Relaxed structures: PbCd3Zn2Se6

In PbCd3Zn2Se6, a fraction x of the Cd atoms was replaced by Mg. Every composition used one cell of 12 atoms with 3 of these sites, and the atoms and the lattice relaxed.

PbCd3Zn2Se6 (Cm), relaxed in PBEsol (our DFT code):
{"group": "Cm", "cell": {"a": 15.216, "b": 4.194, "c": 10.62, "beta": 111.13}, "sites": [["Cd", "2a", 0.0882, 0, 0.6004], ["Cd", "2a", 0.0936, 0, 0.2128], ["Cd", "2a", 0.2112, 0.5, 0.9654], ["Pb", "2a", 0.3931, 0, 0.8388], ["Se", "2a", 0.0715, 0.5, 0.0552], ["Se", "2a", 0.1968, 0.5, 0.6949], ["Se", "2a", 0.2643, 0, 0.4126], ["Se", "2a", 0.3141, 0, 0.0606], ["Se", "2a", 0.4579, 0.5, 0.7118], ["Se", "2a", 0.4772, 0.5, 0.3485], ["Zn", "2a", 0.2979, 0.5, 0.5471], ["Zn", "2a", 0.3825, 0, 0.3036]]}

PbCd3Zn2Se6 (Cm), relaxed in r2SCAN+SOC (our DFT code):
{"group": "Cm", "cell": {"a": 15.42, "b": 4.228, "c": 10.696, "beta": 110.86}, "sites": [["Cd", "2a", 0.0861, 0, 0.5985], ["Cd", "2a", 0.0953, 0, 0.2162], ["Cd", "2a", 0.2116, 0.5, 0.9618], ["Pb", "2a", 0.4002, 0, 0.8456], ["Se", "2a", 0.0747, 0.5, 0.0582], ["Se", "2a", 0.1934, 0.5, 0.6912], ["Se", "2a", 0.2655, 0, 0.4137], ["Se", "2a", 0.3117, 0, 0.0602], ["Se", "2a", 0.4556, 0.5, 0.7094], ["Se", "2a", 0.4762, 0.5, 0.3471], ["Zn", "2a", 0.2963, 0.5, 0.5482], ["Zn", "2a", 0.3816, 0, 0.3014]]}

PbCd3Zn2Se6 (Cm), relaxed in HSE06 (our DFT code):
{"group": "Cm", "cell": {"a": 15.473, "b": 4.247, "c": 10.72, "beta": 110.74}, "sites": [["Cd", "2a", 0.0857, 0, 0.6001], ["Cd", "2a", 0.0957, 0, 0.2152], ["Cd", "2a", 0.2125, 0.5, 0.9648], ["Pb", "2a", 0.4001, 0, 0.845], ["Se", "2a", 0.0745, 0.5, 0.0579], ["Se", "2a", 0.1926, 0.5, 0.6921], ["Se", "2a", 0.2651, 0, 0.4122], ["Se", "2a", 0.312, 0, 0.0594], ["Se", "2a", 0.4542, 0.5, 0.7089], ["Se", "2a", 0.4778, 0.5, 0.3479], ["Zn", "2a", 0.2952, 0.5, 0.5469], ["Zn", "2a", 0.3829, 0, 0.3013]]}

PbCd3Zn2Se6 (Cm), relaxed in HISS (our DFT code):
{"group": "Cm", "cell": {"a": 15.383, "b": 4.219, "c": 10.665, "beta": 110.79}, "sites": [["Cd", "2a", 0.0855, 0, 0.6002], ["Cd", "2a", 0.0957, 0, 0.2156], ["Cd", "2a", 0.2123, 0.5, 0.9637], ["Pb", "2a", 0.4007, 0, 0.8457], ["Se", "2a", 0.0746, 0.5, 0.058], ["Se", "2a", 0.1925, 0.5, 0.6916], ["Se", "2a", 0.2654, 0, 0.4123], ["Se", "2a", 0.3116, 0, 0.0598], ["Se", "2a", 0.4543, 0.5, 0.709], ["Se", "2a", 0.4778, 0.5, 0.3479], ["Zn", "2a", 0.2951, 0.5, 0.5468], ["Zn", "2a", 0.3829, 0, 0.3012]]}

PbCd3Zn2Se6 (Cm), relaxed in WC (SIESTA):
{"group": "Cm", "cell": {"a": 15.287, "b": 4.244, "c": 10.713, "beta": 111.53}, "sites": [["Cd", "2a", 0.0892, 0, 0.5996], ["Cd", "2a", 0.0936, 0, 0.2136], ["Cd", "2a", 0.207, 0.5, 0.9637], ["Pb", "2a", 0.3909, 0, 0.8367], ["Se", "2a", 0.0696, 0.5, 0.0573], ["Se", "2a", 0.1982, 0.5, 0.6954], ["Se", "2a", 0.265, 0, 0.4136], ["Se", "2a", 0.3114, 0, 0.0558], ["Se", "2a", 0.4629, 0.5, 0.7186], ["Se", "2a", 0.4769, 0.5, 0.3477], ["Zn", "2a", 0.3021, 0.5, 0.5485], ["Zn", "2a", 0.3818, 0, 0.3012]]}

PbMgCd2Zn2Se6 (Cm), relaxed in PBEsol (our DFT code):
{"group": "Cm", "cell": {"a": 15.139, "b": 4.193, "c": 10.59, "beta": 111.92}, "sites": [["Cd", "2a", 0.0883, 0, 0.5986], ["Cd", "2a", 0.0956, 0, 0.2163], ["Mg", "2a", 0.2044, 0.5, 0.9563], ["Pb", "2a", 0.3943, 0, 0.8445], ["Se", "2a", 0.0748, 0.5, 0.0604], ["Se", "2a", 0.1992, 0.5, 0.6957], ["Se", "2a", 0.2684, 0, 0.4165], ["Se", "2a", 0.3008, 0, 0.0512], ["Se", "2a", 0.4642, 0.5, 0.7212], ["Se", "2a", 0.4754, 0.5, 0.3448], ["Zn", "2a", 0.3032, 0.5, 0.5509], ["Zn", "2a", 0.3797, 0, 0.2954]]}

PbMgCd2Zn2Se6 (Cm), relaxed in r2SCAN+SOC (our DFT code):
{"group": "Cm", "cell": {"a": 15.393, "b": 4.211, "c": 10.622, "beta": 110.9}, "sites": [["Cd", "2a", 0.0865, 0, 0.5978], ["Cd", "2a", 0.0971, 0, 0.2165], ["Mg", "2a", 0.2106, 0.5, 0.96], ["Pb", "2a", 0.4021, 0, 0.85], ["Se", "2a", 0.0785, 0.5, 0.0584], ["Se", "2a", 0.1947, 0.5, 0.6962], ["Se", "2a", 0.2666, 0, 0.4152], ["Se", "2a", 0.3019, 0, 0.0548], ["Se", "2a", 0.4569, 0.5, 0.7113], ["Se", "2a", 0.4759, 0.5, 0.3448], ["Zn", "2a", 0.2971, 0.5, 0.5503], ["Zn", "2a", 0.3804, 0, 0.2964]]}

PbMgCd2Zn2Se6 (Cm), relaxed in HSE06 (our DFT code):
{"group": "Cm", "cell": {"a": 15.433, "b": 4.23, "c": 10.644, "beta": 110.86}, "sites": [["Cd", "2a", 0.086, 0, 0.5997], ["Cd", "2a", 0.0978, 0, 0.2156], ["Mg", "2a", 0.2104, 0.5, 0.9611], ["Pb", "2a", 0.4015, 0, 0.8496], ["Se", "2a", 0.078, 0.5, 0.0582], ["Se", "2a", 0.1941, 0.5, 0.6967], ["Se", "2a", 0.2667, 0, 0.4141], ["Se", "2a", 0.3015, 0, 0.0536], ["Se", "2a", 0.4562, 0.5, 0.7122], ["Se", "2a", 0.4776, 0.5, 0.3456], ["Zn", "2a", 0.2968, 0.5, 0.5492], ["Zn", "2a", 0.3817, 0, 0.296]]}

PbMgCd2Zn2Se6 (Cm), relaxed in HISS (our DFT code):
{"group": "Cm", "cell": {"a": 15.344, "b": 4.205, "c": 10.605, "beta": 111.0}, "sites": [["Cd", "2a", 0.0859, 0, 0.5998], ["Cd", "2a", 0.0976, 0, 0.2163], ["Mg", "2a", 0.21, 0.5, 0.9605], ["Pb", "2a", 0.4018, 0, 0.8497], ["Se", "2a", 0.0777, 0.5, 0.0588], ["Se", "2a", 0.1942, 0.5, 0.6955], ["Se", "2a", 0.2671, 0, 0.4141], ["Se", "2a", 0.3016, 0, 0.0541], ["Se", "2a", 0.4565, 0.5, 0.7123], ["Se", "2a", 0.4775, 0.5, 0.3458], ["Zn", "2a", 0.2967, 0.5, 0.5488], ["Zn", "2a", 0.3817, 0, 0.2959]]}

PbMgCd2Zn2Se6 (Cm), relaxed in WC (SIESTA) (doubtful: this method may have relaxed the cell to another structure than the given one):
{"group": "Cm", "cell": {"a": 14.829, "b": 4.238, "c": 10.939, "beta": 116.47}, "sites": [["Cd", "2a", 0.4025, 0.5, 0.7657], ["Cd", "2a", 0.4122, 0.5, 0.4071], ["Mg", "2a", 0.3394, 0, 0.0857], ["Pb", "2a", 0.1125, 0.5, 0.1426], ["Se", "2a", 0.0336, 0, 0.6656], ["Se", "2a", 0.2129, 0.5, 0.5701], ["Se", "2a", 0.2242, 0.5, 0.9796], ["Se", "2a", 0.289, 0, 0.3146], ["Se", "2a", 0.4195, 0, 0.9131], ["Se", "2a", 0.4997, 0.5, 0.2382], ["Zn", "2a", 0.1333, 0.5, 0.7299], ["Zn", "2a", 0.1729, 0, 0.4361]]}

PbMg2CdZn2Se6 (Cm), relaxed in PBEsol (our DFT code):
{"group": "Cm", "cell": {"a": 15.048, "b": 4.175, "c": 10.534, "beta": 110.92}, "sites": [["Cd", "2a", 0.2075, 0.5, 0.9631], ["Mg", "2a", 0.088, 0, 0.6007], ["Mg", "2a", 0.0957, 0, 0.2135], ["Pb", "2a", 0.3939, 0, 0.8393], ["Se", "2a", 0.0705, 0.5, 0.0621], ["Se", "2a", 0.192, 0.5, 0.6909], ["Se", "2a", 0.2638, 0, 0.4109], ["Se", "2a", 0.312, 0, 0.0597], ["Se", "2a", 0.4599, 0.5, 0.7098], ["Se", "2a", 0.4818, 0.5, 0.3503], ["Zn", "2a", 0.2975, 0.5, 0.5471], ["Zn", "2a", 0.3856, 0, 0.3041]]}

PbMg2CdZn2Se6 (Cm), relaxed in HSE06 (our DFT code):
{"group": "Cm", "cell": {"a": 15.259, "b": 4.218, "c": 10.61, "beta": 110.7}, "sites": [["Cd", "2a", 0.2084, 0.5, 0.9622], ["Mg", "2a", 0.0852, 0, 0.6003], ["Mg", "2a", 0.0976, 0, 0.2166], ["Pb", "2a", 0.4008, 0, 0.8454], ["Se", "2a", 0.074, 0.5, 0.0669], ["Se", "2a", 0.187, 0.5, 0.6872], ["Se", "2a", 0.264, 0, 0.4095], ["Se", "2a", 0.3104, 0, 0.0581], ["Se", "2a", 0.457, 0.5, 0.7069], ["Se", "2a", 0.4832, 0.5, 0.3502], ["Zn", "2a", 0.2944, 0.5, 0.5463], ["Zn", "2a", 0.3863, 0, 0.3021]]}

PbMg2CdZn2Se6 (Cm), relaxed in WC (SIESTA):
{"group": "Cm", "cell": {"a": 15.127, "b": 4.229, "c": 10.626, "beta": 111.32}, "sites": [["Cd", "2a", 0.203, 0.5, 0.9612], ["Mg", "2a", 0.0892, 0, 0.5999], ["Mg", "2a", 0.0956, 0, 0.2138], ["Pb", "2a", 0.3917, 0, 0.8375], ["Se", "2a", 0.0686, 0.5, 0.0644], ["Se", "2a", 0.1936, 0.5, 0.691], ["Se", "2a", 0.2643, 0, 0.412], ["Se", "2a", 0.3088, 0, 0.0549], ["Se", "2a", 0.4651, 0.5, 0.7172], ["Se", "2a", 0.4815, 0.5, 0.3496], ["Zn", "2a", 0.3022, 0.5, 0.5485], ["Zn", "2a", 0.3847, 0, 0.3016]]}

PbMg3Zn2Se6 (Cm), unstable to distortion according to a learned potential, relaxed in PBEsol (our DFT code):
{"group": "Cm", "cell": {"a": 14.645, "b": 4.148, "c": 10.772, "beta": 116.43}, "sites": [["Mg", "2a", 0.3468, 0, 0.0858], ["Mg", "2a", 0.3996, 0.5, 0.7647], ["Mg", "2a", 0.4094, 0.5, 0.4029], ["Pb", "2a", 0.1162, 0.5, 0.1413], ["Se", "2a", 0.0255, 0, 0.6604], ["Se", "2a", 0.213, 0.5, 0.575], ["Se", "2a", 0.227, 0.5, 0.9778], ["Se", "2a", 0.2912, 0, 0.3205], ["Se", "2a", 0.4235, 0, 0.9082], ["Se", "2a", 0.4994, 0.5, 0.244], ["Zn", "2a", 0.127, 0.5, 0.7285], ["Zn", "2a", 0.1732, 0, 0.4393]]}

PbMg3Zn2Se6 (Cm), unstable to distortion according to a learned potential, relaxed in HSE06 (our DFT code):
{"group": "Cm", "cell": {"a": 14.766, "b": 4.181, "c": 10.844, "beta": 116.2}, "sites": [["Mg", "2a", 0.0907, 0, 0.5983], ["Mg", "2a", 0.101, 0, 0.2343], ["Mg", "2a", 0.1555, 0.5, 0.9191], ["Pb", "2a", 0.3846, 0, 0.859], ["Se", "2a", 0.0748, 0.5, 0.0912], ["Se", "2a", 0.2063, 0.5, 0.6788], ["Se", "2a", 0.2733, 0, 0.0225], ["Se", "2a", 0.2855, 0, 0.4225], ["Se", "2a", 0.4775, 0.5, 0.3415], ["Se", "2a", 0.4989, 0.5, 0.7535], ["Zn", "2a", 0.3249, 0.5, 0.559], ["Zn", "2a", 0.3752, 0, 0.2721]]}

PbMg3Zn2Se6 (Cm), unstable to distortion according to a learned potential, relaxed in WC (SIESTA):
{"group": "Cm", "cell": {"a": 14.737, "b": 4.205, "c": 10.837, "beta": 116.04}, "sites": [["Mg", "2a", 0.0906, 0, 0.5961], ["Mg", "2a", 0.0983, 0, 0.2324], ["Mg", "2a", 0.1578, 0.5, 0.9172], ["Pb", "2a", 0.3859, 0, 0.8561], ["Se", "2a", 0.0005, 0, 0.7574], ["Se", "2a", 0.0771, 0.5, 0.091], ["Se", "2a", 0.2077, 0.5, 0.6819], ["Se", "2a", 0.2748, 0, 0.0217], ["Se", "2a", 0.2837, 0, 0.4248], ["Se", "2a", 0.4737, 0.5, 0.34], ["Zn", "2a", 0.3266, 0.5, 0.5609], ["Zn", "2a", 0.3718, 0, 0.2722]]}
